Relaxed structures: MoRu7

In MoRu7, every Mo atom was replaced by Ti or Nb. Each began in the structure of MoRu7, and the atoms and the lattice relaxed within its symmetry.

MoRu7 (Cmm2), relaxed in rMS-RPBEl (VASP):
{"group": "Cmm2", "cell": {"a": 5.437, "b": 8.583, "c": 4.703}, "sites": [["Mo", "2b", 0, 0.5, 0.3351], ["Ru", "2a", 0, 0, 0.3374], ["Ru", "4c", 0.25, 0.25, 0.1665], ["Ru", "4d", 0.2463, 0, 0.829], ["Ru", "4e", 0, 0.2497, 0.6682]]}

MoRu7 (Cmm2), relaxed in r2SCAN+SOC (our DFT code):
{"group": "Cmm2", "cell": {"a": 5.442, "b": 8.577, "c": 4.71}, "sites": [["Mo", "2b", 0, 0.5, 0.3359], ["Ru", "2a", 0, 0, 0.3379], ["Ru", "4c", 0.25, 0.25, 0.1664], ["Ru", "4d", 0.2462, 0, 0.8289], ["Ru", "4e", 0, 0.2499, 0.6678]]}

MoRu7 (Cmm2), relaxed in HSE06 (our DFT code):
{"group": "Cmm2", "cell": {"a": 5.413, "b": 8.497, "c": 4.679}, "sites": [["Mo", "2b", 0, 0.5, 0.3361], ["Ru", "2a", 0, 0, 0.3384], ["Ru", "4c", 0.25, 0.25, 0.1677], ["Ru", "4d", 0.2459, 0, 0.8274], ["Ru", "4e", 0, 0.2499, 0.6677]]}

TiRu7 (Cmm2), relaxed in PBEsol (our DFT code):
{"group": "Cmm2", "cell": {"a": 5.419, "b": 8.576, "c": 4.654}, "sites": [["Ru", "2a", 0, 0, 0.337], ["Ru", "4c", 0.25, 0.25, 0.1718], ["Ru", "4d", 0.2499, 0.5, 0.8274], ["Ru", "4e", 0, 0.2467, 0.6693], ["Ti", "2b", 0, 0.5, 0.3259]]}

TiRu7 (Cmm2), relaxed in r2SCAN+SOC (our DFT code):
{"group": "Cmm2", "cell": {"a": 5.449, "b": 8.614, "c": 4.676}, "sites": [["Ru", "2a", 0, 0, 0.3376], ["Ru", "4c", 0.25, 0.25, 0.1725], ["Ru", "4d", 0.2499, 0, 0.8268], ["Ru", "4e", 0, 0.2464, 0.6693], ["Ti", "2b", 0, 0.5, 0.3252]]}

NbRu7 (Cmm2), relaxed in PBEsol (our DFT code):
{"group": "Cmm2", "cell": {"a": 5.454, "b": 8.618, "c": 4.695}, "sites": [["Nb", "2b", 0, 0.5, 0.3297], ["Ru", "2a", 0, 0, 0.3373], ["Ru", "4c", 0.25, 0.25, 0.1682], ["Ru", "4d", 0.2459, 0, 0.8271], ["Ru", "4e", 0, 0.2472, 0.6711]]}

NbRu7 (Cmm2), relaxed in rMS-RPBEl (VASP):
{"group": "Cmm2", "cell": {"a": 5.479, "b": 8.659, "c": 4.709}, "sites": [["Nb", "2b", 0, 0.5, 0.3287], ["Ru", "2a", 0, 0, 0.3373], ["Ru", "4c", 0.25, 0.25, 0.1689], ["Ru", "4d", 0.2459, 0, 0.8266], ["Ru", "4e", 0, 0.2468, 0.6715]]}

NbRu7 (Cmm2), relaxed in r2SCAN+SOC (our DFT code):
{"group": "Cmm2", "cell": {"a": 5.486, "b": 8.659, "c": 4.715}, "sites": [["Nb", "2b", 0, 0.5, 0.3287], ["Ru", "2a", 0, 0, 0.3378], ["Ru", "4c", 0.25, 0.25, 0.1691], ["Ru", "4d", 0.2458, 0, 0.8262], ["Ru", "4e", 0, 0.2469, 0.6715]]}

NbRu7 (Cmm2), relaxed in HSE06 (our DFT code):
{"group": "Cmm2", "cell": {"a": 5.461, "b": 8.584, "c": 4.681}, "sites": [["Nb", "2b", 0, 0.5, 0.3264], ["Ru", "2a", 0, 0, 0.3383], ["Ru", "4c", 0.25, 0.25, 0.1723], ["Ru", "4d", 0.2454, 0, 0.8243], ["Ru", "4e", 0, 0.2466, 0.671]]}
